PtCu6Al (P-6m2)

PtCu6Al was modelled from AuCu6In (P-6m2) by replacing Au by Pt, then replacing In by Al.

Method
r2SCAN: meta-GGA DFT (VASP), gave the structure
PET-OMat-S: machine-learned potential, relaxed for itself

Computing times, on virtual CPUs of a shared AMD EPYC server
Method | k-points | One run
r2SCAN (VASP) | 8×8×9 | not given
r2SCAN (GPAW) | 8×8×9 | 2.1 min on 8 CPUs
r2SCAN-L (VASP) | 8×8×9 | not given
PET-OMat-S | n/a | under 1 s on 1 CPU
One run is the wall time to compute the 8-atom cell from scratch, at fixed geometry with those k-points, plus any analysis of its bands, orbitals and charges, which differs between methods.

In a related crystal, the density of states at E_F still moved on a denser k-mesh. The density of states is a broadened average over interpolated bands, and can be 20% or more from the value at the Fermi level itself.

Properties
Formation energy (eV/atom): r2SCAN gives −0.164, PET-OMat-S gives −0.147
Volume per atom (Å³): r2SCAN gives 12.35, PET-OMat-S gives 12.71
Bulk modulus (GPa): PET-OMat-S gives 145
Density of states at E_F (states/eV per atom): r2SCAN gives 0.33

It has no band gap in r2SCAN, and the states at the Fermi level are mainly Cu d and Pt d. RPA@r2SCAN in the program VASP has no result, as it didn't converge within the allowed steps.

Stability
At 0 K, PET-OMat-S finds no imaginary vibration in a supercell of 64 atoms.

Structure
The crystal is hexagonal (P-6m2). Its primitive cell in extended XYZ format, in Å:
8
Lattice="5.1916 0 0 -2.5958 4.496 0 0 0 4.2329" pbc="T T T"
Cu 1.305 2.244 0
Cu 3.886 2.244 0
Cu 2.596 0.009 0
Cu 3.864 0.766 2.116
Cu 1.327 0.766 2.116
Cu 2.596 2.964 2.116
Al 0 2.997 2.116
Pt 0 0 0